Hexagonal SrEuIn6 from first principles

This crystal was modelled from SrCaIn6 (P-6m2; itself made from Ba3Sr by substitution) by replacing Ca by Eu.

The geometry is from PBE (VASP, 500 eV cutoff) under symmetry constraints. Values from the machine-learned potential MACE-MPA-0 follow a separate relaxation.

Computing times, on virtual CPUs of a shared server
Method | k-points | One run
PBE (VASP) | 6×6×7 | 4.6 min on 12 CPUs
MACE-MPA-0 | n/a | under 1 s on 1 CPU
One run is the wall time to compute the 8-atom cell from scratch, at fixed geometry with those k-points, plus any analysis of its bands, orbitals and charges, which differs between methods.

The density of states is a broadened average over interpolated bands, and can be 20% or more from the value at the Fermi level itself. The orbitals' densities at the program's own Fermi level add up to more than the PBE density of states. Two such values in three are over 10% too low, and some by half. PBE: Without U the 4f levels lie too near the Fermi level. The spins were started parallel, and another order may lie lower.

The crystal is hexagonal (P-6m2). Its primitive cell in POSCAR format:
SrEuIn6
1.0
6.9557 0 0
-3.4779 6.0238 0
0 0 5.3414
Eu Sr In
1 1 6
Direct
0.3333 0.6667 0.5
0.6667 0.3333 0
0.3107 0.1553 0.5
0.8447 0.1553 0.5
0.8447 0.6893 0.5
0.6844 0.8422 0
0.1578 0.8422 0
0.1578 0.3156 0

Property | Method and value
Formation energy (eV/atom) | PBE gives −0.367, MACE-MPA-0 gives −0.364
Spin moment per atom (μB) | PBE gives 0.87
Volume per atom (Å³) | PBE gives 27.98, MACE-MPA-0 gives 28.44
Bulk modulus (GPa) | MACE-MPA-0 gives 31
Density of states at E_F (states/eV per atom) | PBE gives 0.68

It has no band gap in PBE, and the states at the Fermi level are mainly Eu f and In p.

At 0 K, MACE-MPA-0 finds no imaginary vibration in a supercell of 64 atoms.